Relaxed structures: BaSrHf2O6

Biaxial strain was applied to BaSrHf2O6 in the (001) plane. Positive strain is tensile. The atoms and the rest of the lattice relaxed, so that the only stress is the imposed one.

BaSrHf2O6 (P4/mmm), -2% biaxial strain in the (001) plane, relaxed in PBE (VASP):
{"group": "P4/mmm", "cell": {"a": 4.082, "c": 8.415}, "sites": [["Ba", "1c", 0.5, 0.5, 0], ["Hf", "2g", 0, 0, 0.2534], ["O", "1a", 0, 0, 0], ["O", "1b", 0, 0, 0.5], ["O", "4i", 0, 0.5, 0.2563], ["Sr", "1d", 0.5, 0.5, 0.5]]}

BaSrHf2O6 (P4/mmm), -1% biaxial strain in the (001) plane, relaxed in PBE (VASP):
{"group": "P4/mmm", "cell": {"a": 4.124, "c": 8.372}, "sites": [["Ba", "1c", 0.5, 0.5, 0], ["Hf", "2g", 0, 0, 0.2533], ["O", "1a", 0, 0, 0], ["O", "1b", 0, 0, 0.5], ["O", "4i", 0, 0.5, 0.2561], ["Sr", "1d", 0.5, 0.5, 0.5]]}

BaSrHf2O6 (P4/mmm), +1% biaxial strain in the (001) plane, relaxed in PBE (VASP):
{"group": "P4/mmm", "cell": {"a": 4.207, "c": 8.293}, "sites": [["Ba", "1c", 0.5, 0.5, 0], ["Hf", "2g", 0, 0, 0.253], ["O", "1a", 0, 0, 0], ["O", "1b", 0, 0, 0.5], ["O", "4i", 0, 0.5, 0.2558], ["Sr", "1d", 0.5, 0.5, 0.5]]}

BaSrHf2O6 (P4/mmm), +2% biaxial strain in the (001) plane, relaxed in PBE (VASP):
{"group": "P4/mmm", "cell": {"a": 4.249, "c": 8.257}, "sites": [["Ba", "1c", 0.5, 0.5, 0], ["Hf", "2g", 0, 0, 0.2529], ["O", "1a", 0, 0, 0], ["O", "1b", 0, 0, 0.5], ["O", "4i", 0, 0.5, 0.2556], ["Sr", "1d", 0.5, 0.5, 0.5]]}

BaSrHf2O6 (P4/mmm), +2% biaxial strain in the (001) plane, other dimensions held, relaxed in PBE (VASP):
{"group": "P4/mmm", "cell": {"a": 4.249, "c": 8.331}, "sites": [["Ba", "1c", 0.5, 0.5, 0], ["Hf", "2g", 0, 0, 0.253], ["O", "1a", 0, 0, 0], ["O", "1b", 0, 0, 0.5], ["O", "4i", 0, 0.5, 0.2556], ["Sr", "1d", 0.5, 0.5, 0.5]]}
